Relaxed structures: GaN

Superlattices of GaN and AlN were built with (11-20) interfaces. Each has n planes of Ga and then n of Al, and n was varied. Each stands free: its atoms and lattice relaxed, so the two kinds of layer share one in-plane lattice. The two pure crystals are given unstrained, in the same structure.

AlGaN2 (Pmc21), 1 + 1 superlattice, relaxed in PBE (Quantum ESPRESSO):
{"group": "Pmc2_1", "cell": {"a": 3.175, "b": 5.49, "c": 5.145}, "sites": [["Al", "2a", 0, 0.3343, 0.0019], ["Ga", "2b", 0.5, 0.1684, 0.5013], ["N", "2a", 0, 0.341, 0.6308], ["N", "2b", 0.5, 0.1739, 0.116]]}

AlGaN2 (Pca21), 2 + 2 superlattice, relaxed in PBE (Quantum ESPRESSO):
{"group": "Pca2_1", "cell": {"a": 5.495, "b": 6.347, "c": 5.14}, "sites": [["Al", "4a", 0.085, 0.8785, 0.5022], ["Ga", "4a", 0.0816, 0.3715, 0.5013], ["N", "4a", 0.0776, 0.3683, 0.1175], ["N", "4a", 0.0891, 0.8825, 0.1291]]}

AlGaN2 (Pmc21), 3 + 3 superlattice, relaxed in PBE (Quantum ESPRESSO):
{"group": "Pmc2_1", "cell": {"a": 9.528, "b": 5.494, "c": 5.139}, "sites": [["Al", "2b", 0.5, 0.1657, 0.0039], ["Al", "4c", 0.3379, 0.3347, 0.5027], ["Ga", "2a", 0, 0.3319, 0.5003], ["Ga", "4c", 0.1712, 0.1679, 0.0007], ["N", "2a", 0, 0.3297, 0.1191], ["N", "2b", 0.5, 0.1636, 0.6273], ["N", "4c", 0.1731, 0.1722, 0.6174], ["N", "4c", 0.3399, 0.3386, 0.1289]]}
